Relaxed structures: ScInN2

Films of ScInN2 with (11-20) faces were cut to different thicknesses. Each has the bulk's composition, and bare surfaces. The in-plane lattice was held at the bulk's, and all atoms relaxed.

ScInN2 (P3m1), relaxed in r2SCAN+D3(BJ)-ATM:
{"group": "P3m1", "cell": {"a": 3.54, "c": 5.461}, "sites": [["In", "1b", "1/3", "2/3", 0.5027], ["N", "1a", 0, 0, 0.6246], ["N", "1b", "1/3", "2/3", 0.104], ["Sc", "1a", 0, 0, 0.0087]]}

The (11-20) surface of ScInN2 (P3m1), 3.6 Å film, relaxed in r2SCAN:
8
Lattice="5.4878 0 0 0 6.1446 0 0 0 14.7806" pbc="T T F"
N 2.003 5.056 6.367
Sc 5.47 4.974 6.498
N 4.866 3.088 6.78
In 2.807 3.267 6.997
In 2.807 0.195 7.783
N 4.866 0.016 8.001
Sc 5.47 1.902 8.282
N 2.003 1.983 8.414

The (11-20) surface of ScInN2 (P3m1), 3.6 Å film, relaxed in PBE:
8
Lattice="5.5525 0 0 0 6.1683 0 0 0 14.7806" pbc="T T F"
N 2.013 5.073 6.365
Sc 5.54 4.989 6.506
N 4.923 3.103 6.78
In 2.85 3.284 7.003
In 2.85 0.2 7.778
N 4.923 0.018 8.001
Sc 5.54 1.905 8.275
N 2.013 1.989 8.416

The (11-20) surface of ScInN2 (P3m1), 3.6 Å film, relaxed in r2SCAN+D3(BJ)-ATM:
8
Lattice="5.4626 0 0 0 6.132 0 0 0 14.7806" pbc="T T F"
N 1.999 5.051 6.356
Sc 5.44 4.968 6.493
N 4.849 3.077 6.771
In 2.789 3.256 6.988
In 2.789 0.19 7.793
N 4.849 0.011 8.009
Sc 5.44 1.902 8.288
N 1.999 1.985 8.425

The (11-20) surface of ScInN2 (P3m1), 5.3 Å film, relaxed in r2SCAN:
12
Lattice="5.4878 0 0 0 6.1446 0 0 0 16.5613" pbc="T T F"
N 1.98 5.114 6.5
N 4.897 3.093 6.589
Sc 5.467 5.034 6.555
In 2.825 3.23 6.675
N 2.067 2.012 8.281
Sc 5.439 2.008 8.281
In 2.699 6.114 8.281
N 4.897 6.08 8.281
In 2.825 3.23 9.886
N 4.897 3.093 9.972
Sc 5.467 5.034 10.006
N 1.98 5.114 10.062

The (11-20) surface of ScInN2 (P3m1), 5.3 Å film, relaxed in PBE:
12
Lattice="5.5525 0 0 0 6.1683 0 0 0 16.5613" pbc="T T F"
N 1.988 5.133 6.484
N 4.957 3.104 6.583
Sc 5.536 5.048 6.557
In 2.871 3.248 6.667
N 2.078 2.02 8.281
Sc 5.506 2.017 8.281
In 2.733 6.136 8.281
N 4.955 6.106 8.281
In 2.871 3.248 9.895
N 4.957 3.104 9.979
Sc 5.536 5.048 10.004
N 1.988 5.133 10.078

The (11-20) surface of ScInN2 (P3m1), 5.3 Å film, relaxed in r2SCAN+D3(BJ)-ATM:
12
Lattice="5.4626 0 0 0 6.132 0 0 0 16.5613" pbc="T T F"
N 1.977 5.11 6.491
N 4.879 3.084 6.584
Sc 5.438 5.027 6.55
In 2.806 3.22 6.67
N 2.06 2.008 8.281
Sc 5.41 2.003 8.281
In 2.683 6.098 8.281
N 4.878 6.064 8.281
In 2.806 3.22 9.891
N 4.879 3.084 9.977
Sc 5.438 5.027 10.011
N 1.977 5.11 10.07

The (11-20) surface of ScInN2 (P3m1), 7.1 Å film, relaxed in r2SCAN:
16
Lattice="5.4878 0 0 0 6.1446 0 0 0 18.3419" pbc="T T F"
Sc 5.465 5.045 6.526
N 1.985 5.111 6.461
N 4.893 3.121 6.67
In 2.819 3.24 6.782
In 2.723 6.132 8.181
N 4.906 6.099 8.223
N 2.062 2.016 8.334
Sc 5.439 2.008 8.31
N 2.062 5.088 10.008
Sc 5.439 5.08 10.032
N 4.906 3.027 10.119
In 2.723 3.059 10.161
In 2.819 0.168 11.56
N 4.893 0.048 11.672
Sc 5.465 1.973 11.816
N 1.985 2.039 11.881

The (11-20) surface of ScInN2 (P3m1), 7.1 Å film, relaxed in PBE:
16
Lattice="5.5525 0 0 0 6.1683 0 0 0 18.3419" pbc="T T F"
N 1.994 5.129 6.444
Sc 5.534 5.06 6.527
N 4.952 3.132 6.661
In 2.864 3.256 6.766
N 4.966 6.125 8.22
In 2.761 6.154 8.175
N 2.072 2.024 8.322
Sc 5.507 2.017 8.305
N 2.072 5.108 10.02
Sc 5.507 5.101 10.036
N 4.966 3.04 10.122
In 2.761 3.07 10.167
In 2.864 0.172 11.576
N 4.952 0.048 11.68
Sc 5.534 1.976 11.815
N 1.994 2.045 11.897

The (11-20) surface of ScInN2 (P3m1), 7.1 Å film, relaxed in r2SCAN+D3(BJ)-ATM:
16
Lattice="5.4626 0 0 0 6.132 0 0 0 18.3419" pbc="T T F"
Sc 5.436 5.038 6.522
N 1.982 5.107 6.451
N 4.875 3.111 6.665
In 2.801 3.231 6.778
In 2.707 6.117 8.181
N 4.887 6.084 8.223
N 2.055 2.012 8.336
Sc 5.411 2.003 8.31
N 2.055 5.078 10.006
Sc 5.411 5.069 10.031
N 4.887 3.018 10.119
In 2.707 3.051 10.161
In 2.801 0.165 11.564
N 4.875 0.045 11.677
Sc 5.436 1.972 11.82
N 1.982 2.041 11.891

The (11-20) surface of ScInN2 (P3m1), 8.9 Å film, relaxed in r2SCAN:
20
Lattice="5.4878 0 0 0 6.1446 0 0 0 20.1225" pbc="T T F"
N 1.98 5.129 6.5
N 4.892 3.13 6.629
Sc 5.466 5.061 6.552
In 2.821 3.251 6.737
N 2.061 2.015 8.288
Sc 5.442 2.017 8.274
In 2.718 6.121 8.252
N 4.907 6.103 8.27
N 4.917 3.032 10.061
In 2.739 3.056 10.061
N 2.061 5.104 10.061
Sc 5.438 5.082 10.061
N 2.061 2.015 11.834
Sc 5.442 2.017 11.849
In 2.718 6.121 11.871
N 4.907 6.103 11.852
In 2.821 3.251 13.385
N 4.892 3.13 13.494
N 1.98 5.129 13.622
Sc 5.466 5.061 13.57

The (11-20) surface of ScInN2 (P3m1), 8.9 Å film, relaxed in PBE:
20
Lattice="5.5525 0 0 0 6.1683 0 0 0 20.1225" pbc="T T F"
N 1.988 5.147 6.475
Sc 5.535 5.076 6.549
N 4.951 3.141 6.619
In 2.866 3.268 6.718
In 2.756 6.144 8.238
N 2.072 2.023 8.274
Sc 5.511 2.026 8.267
N 4.966 6.128 8.265
N 4.978 3.044 10.061
In 2.779 3.067 10.061
N 2.071 5.125 10.061
Sc 5.506 5.102 10.061
N 2.072 2.023 11.849
Sc 5.511 2.026 11.855
In 2.756 6.144 11.884
N 4.966 6.128 11.858
In 2.866 3.268 13.404
N 4.951 3.141 13.504
N 1.988 5.147 13.647
Sc 5.535 5.076 13.574

The (11-20) surface of ScInN2 (P3m1), 8.9 Å film, relaxed in r2SCAN+D3(BJ)-ATM:
20
Lattice="5.4626 0 0 0 6.132 0 0 0 20.1225" pbc="T T F"
N 1.977 5.125 6.492
Sc 5.437 5.054 6.549
N 4.874 3.121 6.625
In 2.802 3.242 6.733
N 2.054 2.011 8.289
Sc 5.414 2.012 8.275
In 2.703 6.107 8.252
N 4.888 6.088 8.271
In 2.724 3.048 10.061
N 4.898 3.024 10.061
N 2.055 5.094 10.061
Sc 5.41 5.072 10.061
N 2.054 2.011 11.833
Sc 5.414 2.012 11.848
In 2.703 6.107 11.87
N 4.888 6.088 11.851
In 2.802 3.242 13.389
N 4.874 3.121 13.497
N 1.977 5.125 13.631
Sc 5.437 5.054 13.573
